Tetragonal Ag4Br3I from first principles

The starting structure is a calculated one from the Open Quantum Materials Database.

How was it computed?
Our DFT code relaxed the cell in r2SCAN, with our DFT code's soft PAW datasets, plane waves to 500 eV, Gaussian smearing of 0.02 eV. That geometry also served for the hybrid HSE06 (VASP). A copy was also relaxed with PBEsol (our DFT code).

Computing times, on virtual CPUs of a shared AMD EPYC server
Method | k-points | One run
r2SCAN (our DFT code) | 6×6×6 | 88 s on 1 CPU
PBEsol (our DFT code) | 6×6×6 | 51 s on 1 CPU
r2SCAN+D3(BJ)-ATM (our DFT code) | 6×6×6 | 59 s on 1 CPU
TASK (GPAW) | 6×6×6 | not given
B1WC (VASP) | 3×3×3 | not given
HSE06 (VASP) | 3×3×3 | not given
One run is the wall time to compute the 8-atom cell from scratch, at fixed geometry with those k-points, plus any analysis of its bands, orbitals and charges, which differs between methods.

Spin-orbit coupling is left out of the properties listed below, though the crystal holds I. The formation energy's elemental references include the Br2 molecule and the I2 molecule.

What does the calculation predict?
Property | Method and value
Band gap (eV) | r2SCAN gives 1.60, HSE06 gives 2.42, PBEsol gives 0.96
Formation energy (eV/atom) | r2SCAN gives −0.493, PBEsol gives −0.367
Volume per atom (Å³) | r2SCAN gives 31.67, PBEsol gives 30.02
Bulk modulus (GPa) | PBEsol gives 36
Harmonic-mean electron mass (m_e) | r2SCAN gives 0.232, PBEsol gives 0.166

In r2SCAN the gap is direct; the valence edge is mainly Br p and Ag d; the conduction edge is mainly Ag s.

What is known of its stability?
At 0 K, r2SCAN finds a vibration that is very soft or unstable, though local-orbital LDA in the program CP2K finds no imaginary vibration at the zone centre.

Where are the atoms?
data_Ag4Br3I
_symmetry_space_group_name_H-M 'I-42m'
_symmetry_Int_Tables_number 121
_cell_length_a 6.331
_cell_length_b 6.331
_cell_length_c 12.642
_cell_angle_alpha 90
_cell_angle_beta 90
_cell_angle_gamma 90
loop_
_atom_site_label
_atom_site_fract_x
_atom_site_fract_y
_atom_site_fract_z
Br1 0 0 0.5
Br2 0 0.5 0.25
Ag1 0.2571 0.2571 0.1283
I1 0 0 0